Relaxed structures: MoReS4

In a sheet of MoReS4, a fraction x of the S atoms was replaced by Se. Every composition used one cell of 12 atoms with 8 of these sites, and the atoms and the in-plane lattice relaxed.

A sheet of MoReS4, relaxed in PBE (CP2K):
12
Lattice="3.1488 5.5694 0 -6.2977 0 0 0 0 16.2724" pbc="T T F"
S -3.149 3.718 6.495
S 0 3.718 6.495
S -4.723 0.928 6.637
S -1.574 0.928 6.637
Mo -1.574 2.9 8.136
Mo 1.574 2.9 8.136
Re -3.149 5.442 8.136
Re 0 5.442 8.136
S -4.723 0.928 9.635
S -1.574 0.928 9.635
S -3.149 3.718 9.777
S 0 3.718 9.777

A sheet of Mo2Re2SeS7, relaxed in PBEsol (VASP):
12
Lattice="3.1236 5.4474 0 -6.2473 0 0 0 0 16.3301" pbc="T T F"
S -3.124 3.633 6.422
S -4.727 0.911 6.642
S -1.521 0.911 6.642
S 0 3.633 6.64
Re -3.124 0.008 8.149
Mo -4.557 2.808 8.148
Mo -1.69 2.808 8.148
Re -3.124 5.249 8.149
S -4.727 0.912 9.652
S -1.52 0.912 9.652
S -3.124 3.631 9.875
Se 0 3.637 9.862

A sheet of Mo2Re2SeS7, relaxed in PBE (CP2K):
12
Lattice="3.1781 5.5402 0 -6.3562 0 0 0 0 16.3301" pbc="T T F"
S -3.178 3.706 6.412
S -4.806 0.916 6.641
S -1.55 0.916 6.641
S 0 3.707 6.637
Re -3.178 0.008 8.149
Mo -4.635 2.858 8.148
Mo -1.721 2.858 8.148
Re -3.178 5.336 8.147
S -4.807 0.916 9.651
S -1.549 0.916 9.651
S -3.178 3.704 9.881
Se 0 3.708 9.875

A sheet of MoReSe2S2, relaxed in PBEsol (VASP):
12
Lattice="3.1255 5.5561 0 -6.2603 0.0054 0 0 0 16.4022" pbc="T T F"
Se -0.001 3.697 6.383
Se -4.701 0.947 6.543
S -3.136 3.705 6.58
S -1.561 0.941 6.761
Mo -1.568 2.912 8.199
Mo 1.562 2.909 8.203
Re -3.134 5.414 8.204
Re -0.004 5.411 8.198
S -4.691 0.943 9.641
S -0.006 3.702 9.822
Se -1.571 0.944 9.859
Se -3.131 3.699 10.019

A sheet of MoReSe2S2, relaxed in PBE (CP2K):
12
Lattice="3.1912 5.6741 0 -6.3928 0.006 0 0 0 16.4022" pbc="T T F"
Se -0.002 3.784 6.377
Se -4.802 0.957 6.538
S -3.204 3.796 6.589
S -1.591 0.948 6.772
Mo -1.602 2.975 8.201
Mo 1.595 2.972 8.201
Re -3.2 5.53 8.207
Re -0.004 5.527 8.195
S -4.788 0.951 9.63
S -0.007 3.793 9.813
Se -1.605 0.954 9.865
Se -3.198 3.787 10.026

A sheet of MoReSe3S, relaxed in PBEsol (VASP):
12
Lattice="3.1602 5.5768 0 -6.3203 0 0 0 0 16.4503" pbc="T T F"
Se -3.162 3.712 6.425
Se 0.002 3.712 6.425
Se -4.74 0.944 6.577
S -1.58 0.94 6.797
Mo -1.58 2.919 8.223
Mo 1.58 2.919 8.228
Re -3.16 5.433 8.225
Re 0 5.433 8.225
S -4.74 0.94 9.654
Se -1.58 0.944 9.873
Se -3.158 3.712 10.025
Se -0.002 3.712 10.025

A sheet of MoReSe3S, relaxed in PBE (CP2K):
12
Lattice="3.2257 5.6957 0 -6.4514 0 0 0 0 16.4503" pbc="T T F"
Se -3.228 3.801 6.42
Se 0.002 3.801 6.42
Se -4.839 0.954 6.572
S -1.613 0.948 6.807
Mo -1.613 2.983 8.225
Mo 1.613 2.983 8.225
Re -3.226 5.549 8.225
Re 0 5.549 8.225
S -4.839 0.948 9.643
Se -1.613 0.954 9.879
Se -3.223 3.801 10.03
Se -0.002 3.801 10.03

A sheet of MoReSe4, relaxed in PBEsol (VASP):
12
Lattice="3.1891 5.6816 0 -6.3782 0 0 0 0 16.4983" pbc="T T F"
Se -3.189 3.779 6.454
Se 0 3.779 6.454
Se -4.784 0.967 6.669
Se -1.595 0.967 6.669
Mo -1.595 3.003 8.249
Mo 1.595 3.003 8.249
Re -3.189 5.498 8.249
Re 0 5.498 8.249
Se -4.784 0.967 9.829
Se -1.595 0.967 9.829
Se -3.189 3.779 10.044
Se 0 3.779 10.044

A sheet of MoReSe4, relaxed in PBE (CP2K):
12
Lattice="3.2564 5.8067 0 -6.5127 0 0 0 0 16.4983" pbc="T T F"
Se -3.256 3.871 6.447
Se 0 3.871 6.447
Se -4.885 0.978 6.671
Se -1.628 0.978 6.671
Mo -1.628 3.074 8.249
Mo 1.628 3.074 8.249
Re -3.256 5.616 8.249
Re 0 5.616 8.249
Se -4.885 0.978 9.828
Se -1.628 0.978 9.828
Se -3.256 3.871 10.052
Se 0 3.871 10.052
